Relaxed structures: GaAlB2N4

Biaxial strain was applied to GaAlB2N4 in the (0001) plane. Positive strain is tensile. Indices refer to the conventional cell of the ordered crystal (P3m1). The atoms and the rest of the lattice relaxed, so that the only stress is the imposed one.

GaAlB2N4 (P3m1), relaxed in PBEsol (VASP):
{"group": "P3m1", "cell": {"a": 2.855, "c": 18.95}, "sites": [["Al", "1a", 0, 0, 0.2741], ["Al", "1a", 0, 0, 0.9927], ["B", "1a", 0, 0, 0.5111], ["B", "1a", 0, 0, 0.7302], ["B", "1b", "1/3", "2/3", 0.4015], ["B", "1b", "1/3", "2/3", 0.6207], ["Ga", "1b", "1/3", "2/3", 0.1348], ["Ga", "1b", "1/3", "2/3", 0.8536], ["N", "1a", 0, 0, 0.0903], ["N", "1a", 0, 0, 0.3739], ["N", "1a", 0, 0, 0.5926], ["N", "1a", 0, 0, 0.81], ["N", "1b", "1/3", "2/3", 0.2352], ["N", "1b", "1/3", "2/3", 0.4831], ["N", "1b", "1/3", "2/3", 0.7021], ["N", "1b", "1/3", "2/3", 0.9539]]}

GaAlB2N4 (P3m1), -1.5% biaxial strain in the (0001) plane, relaxed in PBEsol (VASP):
{"group": "P3m1", "cell": {"a": 2.813, "c": 19.031}, "sites": [["Al", "1a", 0, 0, 0.275], ["Al", "1a", 0, 0, 0.993], ["B", "1a", 0, 0, 0.5113], ["B", "1a", 0, 0, 0.7297], ["B", "1b", "1/3", "2/3", 0.4019], ["B", "1b", "1/3", "2/3", 0.6206], ["Ga", "1b", "1/3", "2/3", 0.1355], ["Ga", "1b", "1/3", "2/3", 0.8538], ["N", "1a", 0, 0, 0.0899], ["N", "1a", 0, 0, 0.3743], ["N", "1a", 0, 0, 0.5925], ["N", "1a", 0, 0, 0.8091], ["N", "1b", "1/3", "2/3", 0.2351], ["N", "1b", "1/3", "2/3", 0.4833], ["N", "1b", "1/3", "2/3", 0.7017], ["N", "1b", "1/3", "2/3", 0.9533]]}

GaAlB2N4 (P3m1), -3% biaxial strain in the (0001) plane, relaxed in PBEsol (VASP):
{"group": "P3m1", "cell": {"a": 2.77, "c": 19.113}, "sites": [["Al", "1a", 0, 0, 0.2759], ["Al", "1a", 0, 0, 0.9933], ["B", "1a", 0, 0, 0.5114], ["B", "1a", 0, 0, 0.7292], ["B", "1b", "1/3", "2/3", 0.4023], ["B", "1b", "1/3", "2/3", 0.6204], ["Ga", "1b", "1/3", "2/3", 0.1363], ["Ga", "1b", "1/3", "2/3", 0.854], ["N", "1a", 0, 0, 0.0896], ["N", "1a", 0, 0, 0.3748], ["N", "1a", 0, 0, 0.5923], ["N", "1a", 0, 0, 0.8082], ["N", "1b", "1/3", "2/3", 0.2351], ["N", "1b", "1/3", "2/3", 0.4834], ["N", "1b", "1/3", "2/3", 0.7012], ["N", "1b", "1/3", "2/3", 0.9527]]}

GaAlB2N4 (P3m1), -4.5% biaxial strain in the (0001) plane, relaxed in PBEsol (VASP):
{"group": "P3m1", "cell": {"a": 2.727, "c": 19.196}, "sites": [["Al", "1a", 0, 0, 0.2768], ["Al", "1a", 0, 0, 0.9936], ["B", "1a", 0, 0, 0.5116], ["B", "1a", 0, 0, 0.7287], ["B", "1b", "1/3", "2/3", 0.4028], ["B", "1b", "1/3", "2/3", 0.6202], ["Ga", "1b", "1/3", "2/3", 0.137], ["Ga", "1b", "1/3", "2/3", 0.8541], ["N", "1a", 0, 0, 0.0892], ["N", "1a", 0, 0, 0.3752], ["N", "1a", 0, 0, 0.5921], ["N", "1a", 0, 0, 0.8072], ["N", "1b", "1/3", "2/3", 0.2351], ["N", "1b", "1/3", "2/3", 0.4836], ["N", "1b", "1/3", "2/3", 0.7007], ["N", "1b", "1/3", "2/3", 0.952]]}

GaAlB2N4 (P3m1), -4.5% biaxial strain in the (0001) plane, other dimensions held, relaxed in PBEsol (VASP):
{"group": "P3m1", "cell": {"a": 2.727, "c": 18.95}, "sites": [["Al", "1a", 0, 0, 0.2767], ["Al", "1a", 0, 0, 0.9936], ["B", "1a", 0, 0, 0.5113], ["B", "1a", 0, 0, 0.7287], ["B", "1b", "1/3", "2/3", 0.4023], ["B", "1b", "1/3", "2/3", 0.6201], ["Ga", "1b", "1/3", "2/3", 0.1369], ["Ga", "1b", "1/3", "2/3", 0.8543], ["N", "1a", 0, 0, 0.0894], ["N", "1a", 0, 0, 0.375], ["N", "1a", 0, 0, 0.5922], ["N", "1a", 0, 0, 0.8076], ["N", "1b", "1/3", "2/3", 0.2352], ["N", "1b", "1/3", "2/3", 0.4835], ["N", "1b", "1/3", "2/3", 0.7009], ["N", "1b", "1/3", "2/3", 0.9524]]}
